Relaxed structures: YRuPO

One point defect at a time was put into YRuPO: O vacancy; Ru-on-Y antisite. The perfect cell has 32 atoms. Its lattice was held, and the atoms relaxed.

A neutral O vacancy in YRuPO (P4/nmm), 32-atom cell, relaxed in r2SCAN:
{"group": "I-4m2", "cell": {"a": 7.929, "c": 15.865}, "sites": [["O", "2b", 0, 0, 0.5], ["O", "4f", 0, 0.5, 0.5013], ["O", "8g", 0.2396, 0.2396, 0], ["P", "8i", 0, 0.2461, 0.8239], ["P", "8i", 0, 0.2512, 0.326], ["Ru", "2c", 0, 0.5, 0.25], ["Ru", "2d", 0, 0.5, 0.75], ["Ru", "4e", 0, 0, 0.2535], ["Ru", "8h", 0.2497, 0.2503, 0.25], ["Y", "8i", 0, 0.2504, 0.5682], ["Y", "8i", 0, 0.2712, 0.0764]]}

A neutral O vacancy in YRuPO (P4/nmm), 32-atom cell, relaxed in PBEsol:
{"group": "I-4m2", "cell": {"a": 7.891, "c": 15.587}, "sites": [["O", "2b", 0, 0, 0.5], ["O", "4f", 0, 0.5, 0.502], ["O", "8g", 0.241, 0.241, 0], ["P", "8i", 0, 0.2462, 0.8257], ["P", "8i", 0, 0.251, 0.3275], ["Ru", "2c", 0, 0.5, 0.25], ["Ru", "2d", 0, 0.5, 0.75], ["Ru", "4e", 0, 0, 0.2532], ["Ru", "8h", 0.2498, 0.2502, 0.25], ["Y", "8i", 0, 0.2497, 0.5688], ["Y", "8i", 0, 0.2697, 0.0758]]}

A neutral Ru-on-Y antisite in YRuPO (P4/nmm), 32-atom cell, relaxed in r2SCAN:
{"group": "I4mm", "cell": {"a": 7.929, "c": 15.865}, "sites": [["O", "8d", 0, 0.2464, 0.747], ["O", "8d", 0, 0.2688, 0.2604], ["P", "2a", 0, 0, 0.4394], ["P", "2a", 0, 0, 0.9145], ["P", "4b", 0, 0.5, 0.4336], ["P", "8c", 0.238, 0.238, 0.0767], ["Ru", "2a", 0, 0, 0.1167], ["Ru", "8d", 0, 0.2451, 0.9943], ["Ru", "8d", 0, 0.2514, 0.5091], ["Y", "2a", 0, 0, 0.6841], ["Y", "4b", 0, 0.5, 0.1871], ["Y", "8c", 0.2479, 0.2479, 0.3135]]}

A neutral Ru-on-Y antisite in YRuPO (P4/nmm), 32-atom cell, relaxed in PBEsol:
{"group": "I4mm", "cell": {"a": 7.891, "c": 15.587}, "sites": [["O", "8d", 0, 0.2468, 0.7471], ["O", "8d", 0, 0.2675, 0.2601], ["P", "2a", 0, 0, 0.4385], ["P", "2a", 0, 0, 0.912], ["P", "4b", 0, 0.5, 0.431], ["P", "8c", 0.2371, 0.2371, 0.0784], ["Ru", "2a", 0, 0, 0.1183], ["Ru", "8d", 0, 0.2452, 0.9937], ["Ru", "8d", 0, 0.2518, 0.5093], ["Y", "2a", 0, 0, 0.6837], ["Y", "4b", 0, 0.5, 0.1863], ["Y", "8c", 0.2482, 0.2482, 0.3146]]}
